Relaxed structures: CaCu2O4

In CaCu2O4, one O atom in 16 (site 1 of 2) was replaced by P or S. All runs used one cell of 28 atoms, in which the atoms and the lattice relaxed.

P substituting for O (site 1 of 2) in CaCu2O4 (Pmna), 1 in 16, spin-polarized, relaxed in HSE06:
28
Lattice="-5.2912 -4.0064 0.2078 5.4692 -4.2467 0.0936 0.0186 -4.4619 8.1344" pbc="T T T"
Ca -0.056 -0.106 0.098
O 1.498 -1.987 0.271
O -1.339 -5.966 0.488
Cu 2.746 -5.82 1.032
Cu -2.593 -5.1 1.488
O 1.413 -4.879 1.892
O 4.053 -4.889 2.024
O -3.958 -4.329 2.357
O -1.312 -4.229 2.409
Cu -0.038 -5.549 2.861
Cu 0.104 -9.619 3.269
Ca -2.682 -7.862 3.697
O 2.742 -6.385 4.245
O -1.027 -6.253 4.252
O -4.22 -6.292 4.352
Ca -2.736 -4.503 4.436
P 4.077 -5.96 4.76
Cu -0.038 -3.203 5.351
Cu 0.371 -6.439 5.485
O 1.127 -4.66 5.806
O -1.26 -8.732 5.859
O 1.392 -7.795 6.304
O 4.032 -8.107 6.401
Cu -2.729 -7.746 6.918
Cu 2.745 -7.167 7.308
O 1.534 -10.97 8.044
O -1.453 -6.796 7.972
Ca 0.123 -8.519 8.278

P substituting for O (site 1 of 2) in CaCu2O4 (Pmna), 1 in 16, spin-polarized, relaxed in PBEsol:
28
Lattice="-5.2578 -3.9985 0.2025 5.4269 -4.229 0.0741 0.0029 -4.4285 8.0022" pbc="T T T"
Ca -0.038 -0.154 0.06
O 1.468 -2.033 0.304
O -1.29 -5.999 0.506
Cu 2.723 -5.798 1.004
Cu -2.569 -5.093 1.467
O 1.353 -4.894 1.841
O 4.012 -4.825 1.959
O -3.951 -4.274 2.296
O -1.285 -4.176 2.357
Cu -0.045 -5.544 2.841
Cu 0.085 -9.52 3.217
Ca -2.716 -7.819 3.606
O 2.672 -6.31 4.152
O -1.076 -6.225 4.18
O -4.182 -6.231 4.291
Ca -2.726 -4.454 4.363
P 4.021 -5.9 4.7
Cu 0.385 -6.438 5.297
Cu -0.035 -3.161 5.29
O 1.152 -4.599 5.752
O -1.308 -8.674 5.853
O 1.35 -7.782 6.167
O 4.01 -8.128 6.29
Cu -2.705 -7.692 6.785
Cu 2.72 -7.177 7.191
O 1.514 -10.935 7.819
O -1.445 -6.748 7.799
Ca 0.088 -8.482 8.1

P substituting for O (site 1 of 2) in CaCu2O4 (Pmna), 1 in 16, spin-polarized, relaxed in r2SCAN:
28
Lattice="-5.2746 -3.957 0.2071 5.4652 -4.2128 0.0753 0.0125 -4.3998 8.0922" pbc="T T T"
Ca -0.052 -0.125 0.077
O 1.492 -2.005 0.282
O -1.3 -5.956 0.518
Cu 2.748 -5.754 1.007
Cu -2.574 -5.048 1.483
O 1.387 -4.852 1.867
O 4.048 -4.81 1.994
O -3.954 -4.247 2.328
O -1.286 -4.152 2.39
Cu -0.036 -5.516 2.847
Cu 0.108 -9.477 3.25
Ca -2.705 -7.779 3.671
O 2.729 -6.273 4.213
O -1.049 -6.178 4.227
O -4.198 -6.199 4.333
Ca -2.725 -4.424 4.407
P 4.076 -5.867 4.742
Cu -0.042 -3.157 5.336
Cu 0.368 -6.389 5.414
O 1.138 -4.596 5.788
O -1.263 -8.612 5.893
O 1.391 -7.719 6.236
O 4.043 -8.074 6.365
Cu -2.712 -7.631 6.863
Cu 2.751 -7.126 7.271
O 1.535 -10.817 7.92
O -1.439 -6.688 7.909
Ca 0.12 -8.44 8.19

S substituting for O (site 1 of 2) in CaCu2O4 (Pmna), 1 in 16, relaxed in HSE06:
28
Lattice="-5.3029 -4.3821 0.0265 5.3029 -4.3821 0.0265 0 -4.4386 7.9236" pbc="T T T"
Ca -5.247 -4.382 0.027
Ca 0.023 -4.382 0.027
O 1.459 -6.539 0.063
O -1.409 -2.14 0.051
Cu -2.612 -5.828 1.081
Cu 2.664 -5.753 1.147
O -3.896 -4.886 1.955
O -1.302 -4.939 1.974
O 1.324 -4.877 2.038
O 3.991 -4.793 1.976
Cu 0.007 -10.142 2.826
Cu 0.003 -5.831 2.88
Ca -2.71 -8.47 3.949
O -4.184 -6.601 3.988
O -1.216 -6.601 3.988
O 1.179 -6.601 3.988
S 3.804 -6.601 3.988
Ca -2.71 -4.733 4.028
Cu 0.003 -7.372 5.096
Cu 0.007 -3.061 5.15
O 1.324 -8.326 5.939
O 3.991 -8.41 6
O -3.896 -8.317 6.022
O -1.302 -8.264 6.003
Cu 2.664 -7.45 6.83
Cu -2.612 -7.375 6.895
O -1.409 -11.063 7.925
O 1.459 -6.664 7.914

S substituting for O (site 1 of 2) in CaCu2O4 (Pmna), 1 in 16, relaxed in PBEsol:
28
Lattice="-5.2677 -4.3014 0.0352 5.2677 -4.3014 0.0352 0 -4.3725 7.9454" pbc="T T T"
Ca -5.2 -4.301 0.035
Ca 0.011 -4.301 0.035
O -1.369 -2.123 0.05
O 1.424 -6.44 0.07
Cu -2.594 -5.7 1.116
Cu 2.648 -5.64 1.152
O -3.877 -4.753 1.993
O -1.294 -4.802 2.017
O 1.315 -4.746 2.029
O 3.962 -4.661 1.972
Cu -0.009 -9.944 2.851
Cu 0.021 -5.713 2.893
Ca -2.697 -8.309 3.951
O -4.16 -6.488 4.008
O -1.204 -6.488 4.008
O 1.227 -6.488 4.008
S 3.732 -6.488 4.008
Ca -2.697 -4.666 4.065
Cu 0.021 -7.262 5.123
Cu -0.009 -3.031 5.165
O 3.962 -8.315 6.044
O -3.877 -8.223 6.022
O -1.294 -8.174 5.999
O 1.315 -8.229 5.987
Cu -2.594 -7.275 6.9
Cu 2.648 -7.335 6.864
O 1.424 -6.535 7.946
O -1.369 -10.852 7.966

S substituting for O (site 1 of 2) in CaCu2O4 (Pmna), 1 in 16, relaxed in r2SCAN:
28
Lattice="-5.2954 -4.298 0.0314 5.2954 -4.298 0.0314 0 -4.3619 7.9803" pbc="T T T"
Ca -5.23 -4.298 0.031
Ca 0.014 -4.298 0.031
O 1.441 -6.429 0.068
O -1.388 -2.119 0.053
Cu -2.608 -5.701 1.108
Cu 2.662 -5.636 1.154
O -3.895 -4.759 1.99
O -1.302 -4.813 2.009
O 1.322 -4.755 2.042
O 3.987 -4.663 1.978
Cu 0 -9.935 2.854
Cu 0.011 -5.713 2.901
Ca -2.715 -8.314 3.972
O -4.177 -6.479 4.022
O -1.215 -6.479 4.022
O 1.204 -6.479 4.022
S 3.785 -6.479 4.022
Ca -2.715 -4.644 4.071
Cu 0.011 -7.245 5.142
Cu 0 -3.023 5.189
O 1.322 -8.203 6.002
O -1.302 -8.145 6.034
O 3.987 -8.295 6.066
O -3.895 -8.199 6.053
Cu -2.608 -7.257 6.935
Cu 2.662 -7.322 6.889
O -1.388 -10.839 7.99
O 1.441 -6.529 7.975
